Relaxed structures: InAlSb2

Biaxial strain was applied to InAlSb2 in the (0001) plane. Positive strain is tensile. The atoms and the rest of the lattice relaxed, so that the only stress is the imposed one.

InAlSb2 (P3m1), relaxed in RPBE (SIESTA):
{"group": "P3m1", "cell": {"a": 4.584, "c": 7.558}, "sites": [["Al", "1a", 0, 0, 0.5005], ["In", "1c", "2/3", "1/3", 0.9974], ["Sb", "1a", 0, 0, 0.1398], ["Sb", "1c", "2/3", "1/3", 0.6121]]}

InAlSb2 (P3m1), -1% biaxial strain in the (0001) plane, relaxed in PBEsol (VASP):
{"group": "P3m1", "cell": {"a": 4.425, "c": 7.402}, "sites": [["Al", "1a", 0, 0, 0.5002], ["In", "1c", "2/3", "1/3", 0.9954], ["Sb", "1a", 0, 0, 0.1393], ["Sb", "1c", "2/3", "1/3", 0.6148]]}

InAlSb2 (P3m1), -1% biaxial strain in the (0001) plane, relaxed in RPBE (SIESTA):
{"group": "P3m1", "cell": {"a": 4.538, "c": 7.592}, "sites": [["Al", "1a", 0, 0, 0.4998], ["In", "1c", "2/3", "1/3", 0.996], ["Sb", "1a", 0, 0, 0.1411], ["Sb", "1c", "2/3", "1/3", 0.613]]}

InAlSb2 (P3m1), -0.5% biaxial strain in the (0001) plane, relaxed in PBEsol (VASP):
{"group": "P3m1", "cell": {"a": 4.447, "c": 7.382}, "sites": [["Al", "1a", 0, 0, 0.5007], ["In", "1c", "2/3", "1/3", 0.9962], ["Sb", "1a", 0, 0, 0.1386], ["Sb", "1c", "2/3", "1/3", 0.6142]]}

InAlSb2 (P3m1), -0.5% biaxial strain in the (0001) plane, relaxed in RPBE (SIESTA):
{"group": "P3m1", "cell": {"a": 4.561, "c": 7.574}, "sites": [["Al", "1a", 0, 0, 0.5001], ["In", "1c", "2/3", "1/3", 0.9967], ["Sb", "1a", 0, 0, 0.1404], ["Sb", "1c", "2/3", "1/3", 0.6125]]}

InAlSb2 (P3m1), +0.5% biaxial strain in the (0001) plane, relaxed in PBEsol (VASP):
{"group": "P3m1", "cell": {"a": 4.492, "c": 7.345}, "sites": [["Al", "1a", 0, 0, 0.5017], ["In", "1c", "2/3", "1/3", 0.9977], ["Sb", "1a", 0, 0, 0.1373], ["Sb", "1c", "2/3", "1/3", 0.6131]]}

InAlSb2 (P3m1), +0.5% biaxial strain in the (0001) plane, relaxed in RPBE (SIESTA):
{"group": "P3m1", "cell": {"a": 4.607, "c": 7.543}, "sites": [["Al", "1a", 0, 0, 0.5009], ["In", "1c", "2/3", "1/3", 0.9981], ["Sb", "1a", 0, 0, 0.1392], ["Sb", "1c", "2/3", "1/3", 0.6117]]}

InAlSb2 (P3m1), +1% biaxial strain in the (0001) plane, relaxed in PBEsol (VASP):
{"group": "P3m1", "cell": {"a": 4.514, "c": 7.326}, "sites": [["Al", "1a", 0, 0, 0.5022], ["In", "1c", "2/3", "1/3", 0.9985], ["Sb", "1a", 0, 0, 0.1366], ["Sb", "1c", "2/3", "1/3", 0.6125]]}

InAlSb2 (P3m1), +1% biaxial strain in the (0001) plane, relaxed in r2SCAN (VASP):
{"group": "P3m1", "cell": {"a": 4.531, "c": 7.37}, "sites": [["Al", "1a", 0, 0, 0.5015], ["In", "1c", "2/3", "1/3", 0.9984], ["Sb", "1a", 0, 0, 0.1373], ["Sb", "1c", "2/3", "1/3", 0.6126]]}

InAlSb2 (P3m1), +1% biaxial strain in the (0001) plane, relaxed in RPBE (SIESTA):
{"group": "P3m1", "cell": {"a": 4.63, "c": 7.529}, "sites": [["Al", "1a", 0, 0, 0.5012], ["In", "1c", "2/3", "1/3", 0.9987], ["Sb", "1a", 0, 0, 0.1386], ["Sb", "1c", "2/3", "1/3", 0.6113]]}

InAlSb2 (P3m1), +1% biaxial strain in the (0001) plane, other dimensions held, relaxed in PBEsol (VASP):
{"group": "P3m1", "cell": {"a": 4.514, "c": 7.363}, "sites": [["Al", "1a", 0, 0, 0.5017], ["In", "1c", "2/3", "1/3", 0.9981], ["Sb", "1a", 0, 0, 0.1369], ["Sb", "1c", "2/3", "1/3", 0.613]]}

InAlSb2 (P3m1), +1% biaxial strain in the (0001) plane, other dimensions held, relaxed in RPBE (SIESTA):
{"group": "P3m1", "cell": {"a": 4.63, "c": 7.558}, "sites": [["Al", "1a", 0, 0, 0.5009], ["In", "1c", "2/3", "1/3", 0.9984], ["Sb", "1a", 0, 0, 0.1389], ["Sb", "1c", "2/3", "1/3", 0.6116]]}
